Tetragonal FeRu3Ga2 from first principles

This crystal was modelled from FeIr3Ga2 (P4/mmm) by replacing Ir by Ru.

r2SCAN: meta-GGA DFT (our DFT code), gave the structure
HSE06: hybrid DFT (our DFT code), relaxed for itself
PBEsol: plane-wave DFT (our DFT code), relaxed for itself

Computing times, on virtual CPUs of a shared AMD EPYC server
Method | k-points | One run
r2SCAN (our DFT code) | 13×13×4 | 87 s on 1 CPU
PBEsol (our DFT code) | 13×13×4 | 49 s on 1 CPU
r2SCAN+rVV10 (our DFT code) | 13×13×4 | 51 s on 1 CPU
SCAN+rVV10 (VASP) | 13×13×4 | not given
HSE06 (our DFT code) | 11×11×3 | 34 s on 8 CPUs
PBEsol+DMFT (w2dynamics) | 16×16×6 | not given
One run is the wall time to compute the 6-atom cell from scratch, at fixed geometry with those k-points, plus any analysis of its bands, orbitals and charges, which differs between methods. DMFT's k-points and times are for primitive cells, which can have fewer atoms, and one run covers its bands and all the iterations of its loop.

r2SCAN tends to overstate a metal's moments. HSE06 tends to make a metal's bands too wide and its moments too large, so a GGA is often nearer to measurement. The density of states is a broadened average over interpolated bands, and can be 20% or more from the value at the Fermi level itself. Bulk FeRu3Ga2 was computed with parallel spins. At its relaxed geometry under PBEsol, the lower of two antiparallel starts ends about 35 meV per magnetic atom lower, so the moment, gap and stability given are not the ground state's. That test may not hold for r2SCAN, which finds much larger moments.

{"space_group": "P4/mmm (No. 123)", "abc_angstrom": [2.991, 2.991, 8.934], "angles": [90, 90, 90], "sites": [["Fe", "1a", 0, 0, 0], ["Ga", "2g", 0, 0, 0.3323], ["Ru", "1d", 0.5, 0.5, 0.5], ["Ru", "2h", 0.5, 0.5, 0.1641]]}

Formation energy (eV/atom): r2SCAN gives −0.217, PBEsol gives −0.159
Spin moment per atom (μB): r2SCAN gives 0.60, HSE06 gives 0.80, PBEsol gives 0.46
Volume per atom (Å³): r2SCAN gives 13.32, PBEsol gives 13.05
Bulk modulus (GPa): PBEsol gives 234
Density of states at E_F (states/eV per atom): r2SCAN gives 0.89, HSE06 gives 0.47, PBEsol gives 0.89
Shear modulus (GPa): PBEsol gives 105

It has no band gap in r2SCAN, and the states at the Fermi level are mainly Ru d. It has none in HSE06 either. Dynamical mean-field theory (PBEsol+DMFT in w2dynamics; U = 6.6 eV and J = 0.82 eV on Fe d; U = 4.7 eV and J = 0.62 eV on Ru d) describes the paramagnet at 600 K. Such results depend on U and J. The paramagnet is a bad metal, in which d electrons of Fe scatter too strongly to form quasiparticles, so it has no mass enhancement. It has unscreened d moments of up to 2.5 μB.

At 0 K, r2SCAN finds no imaginary vibration at the zone centre.